Li2FeSe3 (Cm)

This crystal was modelled from Na2FeO3 (Cmc21) by replacing Na by Li, then replacing O by Se.

VASP relaxed the cell in PBEsol, with PBE PAW potentials (Li_sv, Fe, Se), a 520 eV cutoff, Gaussian smearing of 0.1 eV.

Computing times, on virtual CPUs of a shared server
Method | k-points | One run
PBEsol (VASP) | 5×5×5 | 2.9 min on 6 CPUs
One run is the wall time to compute the 12-atom cell from scratch, at fixed geometry with those k-points, plus any analysis of its bands, orbitals and charges, which differs between methods.

The cell's proportions changed by 30% as it relaxed. To within 0.02 Å, the relaxed crystal has the higher symmetry Cmc21. In a test of crystals so near a higher symmetry, about one in twenty had stopped over 1 meV per atom short of its minimum. The density of states is a broadened average over interpolated bands, and can be 20% or more from the value at the Fermi level itself. Bulk Li2FeSe3 was computed with one antiparallel order, which can lower its symmetry. At its relaxed geometry under PBEsol, the parallel order ends about 160 meV per magnetic atom higher, and no other order was tried.

The crystal is monoclinic (Cm). Its primitive cell in POSCAR format:
Li2FeSe3
1.0
0.0018 -3.8022 -6.2561
-0.0018 3.8022 -6.2561
5.3751 -0.0018 0
Se Li Fe
6 4 2
Direct
0.1662 0.5271 0.5217
0.5267 0.1651 0.021
0.4729 0.8338 0.5217
0.8349 0.4733 0.021
0.1218 0.8782 0.0193
0.8776 0.1224 0.5191
0.1779 0.4921 0.0241
0.4921 0.1771 0.5232
0.5079 0.8221 0.0241
0.8229 0.5079 0.5232
0.1745 0.8255 0.4324
0.8247 0.1753 0.9331

Property | PBEsol
Formation energy (eV/atom) | −0.569
Volume per atom (Å³) | 21.31
Density of states within 0.4 eV of E_F (states/eV per atom) | 0.51

It has no band gap in PBEsol, and the states at the Fermi level are mainly Se p and Fe d.